CoTeI (C2/m)

The starting structure is a calculated one from the Alexandria database (agm002264248).

Structure relaxed by r2SCAN+rVV10 in our DFT code. Also run on that structure: the hybrid HSE06 (VASP). Relaxed separately: rVV10 (VASP) and LDA+U (our DFT code; an effective U of 5 eV on Co d (orthogonalised atomic orbitals)).

Computing times, on virtual CPUs of a shared AMD EPYC server
Method | k-points | One run
r2SCAN+rVV10 (our DFT code) | 7×4×7 | 64 s on 1 CPU
r2SCAN+rVV10 (VASP) | 7×4×7 | not given
rVV10 (VASP) | 7×4×7 | not given
LDA+U (our DFT code) | 7×4×7 | 23 s on 1 CPU
TM (VASP) | 7×4×7 | not given
r2SCAN+rVV10 (our DFT code, second run) | 7×4×7 | 40 s on 1 CPU
HSE06 (VASP) | 4×3×4 | not given
HSEsol (VASP) | 4×3×4 | not given
HSE06 (our DFT code) | 4×3×4 | 68 s on 1 CPU
PBEsol+DMFT (w2dynamics) | 10×6×10 | not given
One run is the wall time to compute the 6-atom cell from scratch, at fixed geometry with those k-points, plus any analysis of its bands, orbitals and charges, which differs between methods. DMFT's k-points and times are for primitive cells, which can have fewer atoms, and one run covers its bands and all the iterations of its loop.

The properties listed below are for a state with no moment on Co. Spin-orbit coupling is left out of the properties listed below, though the crystal holds I and Te. The formation energy's elemental references include the I2 molecule.

The crystal is monoclinic (C2/m). Its primitive cell in fractional coordinates:
a, b, c = 3.743, 6.639, 7.357 Å; α, β, γ = 116.91°, 104.74°, 90°
Co 0.2487 0.2449 0.4974
Co 0.7513 0.7551 0.5026
Te 0.1488 0.8183 0.2977
Te 0.8512 0.1817 0.7023
I 0.3689 0.6975 0.7378
I 0.6311 0.3025 0.2622

Co has 3 I at 2.65 to 2.67 and 3 Te at 2.50 to 2.53 Å.

Band gap (eV): r2SCAN+rVV10 gives 0.45, HSE06 gives 0.96, rVV10 gives 0.08, LDA+U gives 0.06
Formation energy (eV/atom): r2SCAN+rVV10 gives −0.286, rVV10 gives −0.271
Volume per atom (Å³): r2SCAN+rVV10 gives 26.04, rVV10 gives 26.68, LDA+U gives 24.22
Bulk modulus (GPa): LDA+U gives 31
Harmonic-mean electron mass (m_e): r2SCAN+rVV10 gives 0.511
Harmonic-mean hole mass (m_e): r2SCAN+rVV10 gives 1.12
Shear modulus (GPa): LDA+U gives 17
Highest TO phonon at Γ (cm⁻¹): LDA+U gives 267

In r2SCAN+rVV10 the gap is indirect; the valence edge is mainly I p, Te p and Co d; the conduction edge is mainly Co d. Dynamical mean-field theory (PBEsol+DMFT in w2dynamics; U = 8.1 eV and J = 0.88 eV on Co d; a static U of 3 eV on I p and 2 eV on Te p) describes the paramagnet at 600 K. Such results depend on U and J, and a gap is typically 0.6 eV off. The paramagnet is an insulator, whose states are 73% Co d just below the gap and 47% just above. It has a gap of about 0.3 eV and no large unscreened d moment.

At 0 K, LDA+U finds no imaginary vibration at the zone centre.